Relaxed structures: Sc7InN8

A uniaxial stress strained Sc7InN8 along [010]. Positive strain is tensile. The atoms and the rest of the lattice relaxed, so that the only stress is the imposed one.

Sc7InN8 (C2/m), relaxed in PBE (VASP):
{"group": "C2/m", "cell": {"a": 10.168, "b": 4.539, "c": 9.087, "beta": 116.54}, "sites": [["In", "2d", 0, 0.5, 0.5], ["N", "2a", 0, 0, 0], ["N", "2c", 0, 0, 0.5], ["N", "4i", 0.0017, 0.5, 0.7586], ["N", "4i", 0.2408, 0, 0.3715], ["N", "4i", 0.2487, 0, 0.8734], ["Sc", "2b", 0, 0.5, 0], ["Sc", "4i", 0.0007, 0, 0.7519], ["Sc", "4i", 0.2495, 0, 0.1243], ["Sc", "4i", 0.2496, 0.5, 0.3744]]}

Sc7InN8 (C2/m), +0.75% uniaxial strain along [010], relaxed in PBE (VASP):
{"group": "C2/m", "cell": {"a": 10.15, "b": 4.573, "c": 9.071, "beta": 116.54}, "sites": [["In", "2d", 0, 0.5, 0.5], ["N", "2a", 0, 0, 0], ["N", "2c", 0, 0, 0.5], ["N", "4i", 0.0016, 0.5, 0.7584], ["N", "4i", 0.2409, 0, 0.3715], ["N", "4i", 0.2487, 0, 0.8735], ["Sc", "2b", 0, 0.5, 0], ["Sc", "4i", 0.0007, 0, 0.7518], ["Sc", "4i", 0.2495, 0, 0.1243], ["Sc", "4i", 0.2496, 0.5, 0.3744]]}

Sc7InN8 (C2/m), +1.5% uniaxial strain along [010], relaxed in PBE (VASP):
{"group": "C2/m", "cell": {"a": 10.132, "b": 4.607, "c": 9.055, "beta": 116.54}, "sites": [["In", "2d", 0, 0.5, 0.5], ["N", "2a", 0, 0, 0], ["N", "2c", 0, 0, 0.5], ["N", "4i", 0.0015, 0.5, 0.7583], ["N", "4i", 0.2411, 0, 0.3715], ["N", "4i", 0.2488, 0, 0.8735], ["Sc", "2b", 0, 0.5, 0], ["Sc", "4i", 0.0007, 0, 0.7518], ["Sc", "4i", 0.2495, 0, 0.1243], ["Sc", "4i", 0.2497, 0.5, 0.3744]]}

Sc7InN8 (C2/m), +2.25% uniaxial strain along [010], relaxed in PBE (VASP):
{"group": "C2/m", "cell": {"a": 10.116, "b": 4.641, "c": 9.041, "beta": 116.54}, "sites": [["In", "2d", 0, 0.5, 0.5], ["N", "2a", 0, 0, 0], ["N", "2c", 0, 0, 0.5], ["N", "4i", 0.0015, 0.5, 0.7582], ["N", "4i", 0.2412, 0, 0.3716], ["N", "4i", 0.2488, 0, 0.8736], ["Sc", "2b", 0, 0.5, 0], ["Sc", "4i", 0.0006, 0, 0.7517], ["Sc", "4i", 0.2495, 0, 0.1243], ["Sc", "4i", 0.2497, 0.5, 0.3745]]}

Sc7InN8 (C2/m), +2.25% uniaxial strain along [010], other dimensions held, relaxed in PBE (VASP):
{"group": "C2/m", "cell": {"a": 10.168, "b": 4.641, "c": 9.087, "beta": 116.54}, "sites": [["In", "2d", 0, 0.5, 0.5], ["N", "2a", 0, 0, 0], ["N", "2c", 0, 0, 0.5], ["N", "4i", 0.0015, 0.5, 0.7583], ["N", "4i", 0.2411, 0, 0.3715], ["N", "4i", 0.2487, 0, 0.8736], ["Sc", "2b", 0, 0.5, 0], ["Sc", "4i", 0.0006, 0, 0.7518], ["Sc", "4i", 0.2496, 0, 0.1243], ["Sc", "4i", 0.2497, 0.5, 0.3744]]}
